Relaxed structures: ZrTi2N3

In ZrTi2N3, every Ti atom was replaced by V, Mo or Ru. Each began in the structure of ZrTi2N3, and the atoms and the lattice relaxed within its symmetry.

ZrTi2N3 (P4/mmm), relaxed in PBEsol (our DFT code):
{"group": "P4/mmm", "cell": {"a": 3.078, "c": 12.998}, "sites": [["N", "1b", 0, 0, 0.5], ["N", "1c", 0.5, 0.5, 0], ["N", "2g", 0, 0, 0.171], ["N", "2h", 0.5, 0.5, 0.3404], ["Ti", "1a", 0, 0, 0], ["Ti", "1d", 0.5, 0.5, 0.5], ["Ti", "2g", 0, 0, 0.3438], ["Zr", "2h", 0.5, 0.5, 0.1694]]}

ZrTi2N3 (P4/mmm), relaxed in vdW-DF3-opt1 (Quantum ESPRESSO):
{"group": "P4/mmm", "cell": {"a": 3.089, "c": 13.044}, "sites": [["N", "1b", 0, 0, 0.5], ["N", "1c", 0.5, 0.5, 0], ["N", "2g", 0, 0, 0.1711], ["N", "2h", 0.5, 0.5, 0.3406], ["Ti", "1a", 0, 0, 0], ["Ti", "1d", 0.5, 0.5, 0.5], ["Ti", "2g", 0, 0, 0.3438], ["Zr", "2h", 0.5, 0.5, 0.1695]]}

ZrTi2N3 (P4/mmm), relaxed in r2SCAN+rVV10 (our DFT code):
{"group": "P4/mmm", "cell": {"a": 3.094, "c": 13.076}, "sites": [["N", "1b", 0, 0, 0.5], ["N", "1c", 0.5, 0.5, 0], ["N", "2g", 0, 0, 0.1717], ["N", "2h", 0.5, 0.5, 0.34], ["Ti", "1a", 0, 0, 0], ["Ti", "1d", 0.5, 0.5, 0.5], ["Ti", "2g", 0, 0, 0.3451], ["Zr", "2h", 0.5, 0.5, 0.169]]}

ZrV2N3 (P4/mmm), spin-polarized, unstable to distortion according to a learned potential, relaxed in PBEsol (our DFT code):
{"group": "P4/mmm", "cell": {"a": 3.034, "c": 12.749}, "sites": [["N", "1b", 0, 0, 0.5], ["N", "1c", 0.5, 0.5, 0], ["N", "2g", 0, 0, 0.1727], ["N", "2h", 0.5, 0.5, 0.3435], ["V", "1a", 0, 0, 0], ["V", "1d", 0.5, 0.5, 0.5], ["V", "2g", 0, 0, 0.3488], ["Zr", "2h", 0.5, 0.5, 0.1707]]}

ZrV2N3 (P4/mmm), spin-polarized, unstable to distortion according to a learned potential, relaxed in r2SCAN+rVV10 (our DFT code):
{"group": "P4/mmm", "cell": {"a": 3.096, "c": 12.84}, "sites": [["N", "1b", 0, 0, 0.5], ["N", "1c", 0.5, 0.5, 0], ["N", "2g", 0, 0, 0.1731], ["N", "2h", 0.5, 0.5, 0.3441], ["V", "1a", 0, 0, 0], ["V", "1d", 0.5, 0.5, 0.5], ["V", "2g", 0, 0, 0.3472], ["Zr", "2h", 0.5, 0.5, 0.172]]}

ZrMo2N3 (P4/mmm), unstable to distortion according to a learned potential, relaxed in PBEsol (our DFT code):
{"group": "P4/mmm", "cell": {"a": 3.101, "c": 13.119}, "sites": [["Mo", "1a", 0, 0, 0], ["Mo", "1d", 0.5, 0.5, 0.5], ["Mo", "2g", 0, 0, 0.3405], ["N", "1b", 0, 0, 0.5], ["N", "1c", 0.5, 0.5, 0], ["N", "2g", 0, 0, 0.1703], ["N", "2h", 0.5, 0.5, 0.3382], ["Zr", "2h", 0.5, 0.5, 0.1673]]}

ZrMo2N3 (P4/mmm), unstable to distortion according to a learned potential, relaxed in vdW-DF3-opt1 (Quantum ESPRESSO):
{"group": "P4/mmm", "cell": {"a": 3.116, "c": 13.191}, "sites": [["Mo", "1a", 0, 0, 0], ["Mo", "1d", 0.5, 0.5, 0.5], ["Mo", "2g", 0, 0, 0.3408], ["N", "1b", 0, 0, 0.5], ["N", "1c", 0.5, 0.5, 0], ["N", "2g", 0, 0, 0.1706], ["N", "2h", 0.5, 0.5, 0.3381], ["Zr", "2h", 0.5, 0.5, 0.1671]]}

ZrMo2N3 (P4/mmm), unstable to distortion according to a learned potential, relaxed in r2SCAN+rVV10 (our DFT code):
{"group": "P4/mmm", "cell": {"a": 3.117, "c": 13.22}, "sites": [["Mo", "1a", 0, 0, 0], ["Mo", "1d", 0.5, 0.5, 0.5], ["Mo", "2g", 0, 0, 0.3423], ["N", "1b", 0, 0, 0.5], ["N", "1c", 0.5, 0.5, 0], ["N", "2g", 0, 0, 0.1716], ["N", "2h", 0.5, 0.5, 0.3372], ["Zr", "2h", 0.5, 0.5, 0.1659]]}

ZrRu2N3 (P4/mmm), spin-polarized, unstable to distortion according to a learned potential, relaxed in PBEsol (our DFT code):
{"group": "P4/mmm", "cell": {"a": 3.101, "c": 12.939}, "sites": [["N", "1b", 0, 0, 0.5], ["N", "1c", 0.5, 0.5, 0], ["N", "2g", 0, 0, 0.1674], ["N", "2h", 0.5, 0.5, 0.3443], ["Ru", "1a", 0, 0, 0], ["Ru", "1d", 0.5, 0.5, 0.5], ["Ru", "2g", 0, 0, 0.3377], ["Zr", "2h", 0.5, 0.5, 0.1711]]}

ZrRu2N3 (P4/mmm), spin-polarized, unstable to distortion according to a learned potential, relaxed in r2SCAN+rVV10 (our DFT code):
{"group": "P4/mmm", "cell": {"a": 3.12, "c": 13.051}, "sites": [["N", "1b", 0, 0, 0.5], ["N", "1c", 0.5, 0.5, 0], ["N", "2g", 0, 0, 0.1682], ["N", "2h", 0.5, 0.5, 0.3423], ["Ru", "1a", 0, 0, 0], ["Ru", "1d", 0.5, 0.5, 0.5], ["Ru", "2g", 0, 0, 0.3378], ["Zr", "2h", 0.5, 0.5, 0.1684]]}

ZrV2N3 (P4/mmm), held on the lattice of ZrTi2N3, spin-polarized, relaxed in r2SCAN (our DFT code):
{"group": "P4/mmm", "cell": {"a": 3.099, "c": 13.103}, "sites": [["N", "1b", 0, 0, 0.5], ["N", "1c", 0.5, 0.5, 0], ["N", "2g", 0, 0, 0.1729], ["N", "2h", 0.5, 0.5, 0.3442], ["V", "1a", 0, 0, 0], ["V", "1d", 0.5, 0.5, 0.5], ["V", "2g", 0, 0, 0.3479], ["Zr", "2h", 0.5, 0.5, 0.1719]]}

ZrV2N3 (P4/mmm), held on the lattice of ZrTi2N3, spin-polarized, relaxed in PBEsol (our DFT code):
{"group": "P4/mmm", "cell": {"a": 3.078, "c": 12.999}, "sites": [["N", "1b", 0, 0, 0.5], ["N", "1c", 0.5, 0.5, 0], ["N", "2g", 0, 0, 0.1724], ["N", "2h", 0.5, 0.5, 0.3435], ["V", "1a", 0, 0, 0], ["V", "1d", 0.5, 0.5, 0.5], ["V", "2g", 0, 0, 0.3522], ["Zr", "2h", 0.5, 0.5, 0.1701]]}

ZrV2N3 (P4/mmm), held on the lattice of ZrTi2N3, spin-polarized, relaxed in r2SCAN+rVV10 (our DFT code):
{"group": "P4/mmm", "cell": {"a": 3.094, "c": 13.075}, "sites": [["N", "1b", 0, 0, 0.5], ["N", "1c", 0.5, 0.5, 0], ["N", "2g", 0, 0, 0.1728], ["N", "2h", 0.5, 0.5, 0.3441], ["V", "1a", 0, 0, 0], ["V", "1d", 0.5, 0.5, 0.5], ["V", "2g", 0, 0, 0.3477], ["Zr", "2h", 0.5, 0.5, 0.1719]]}
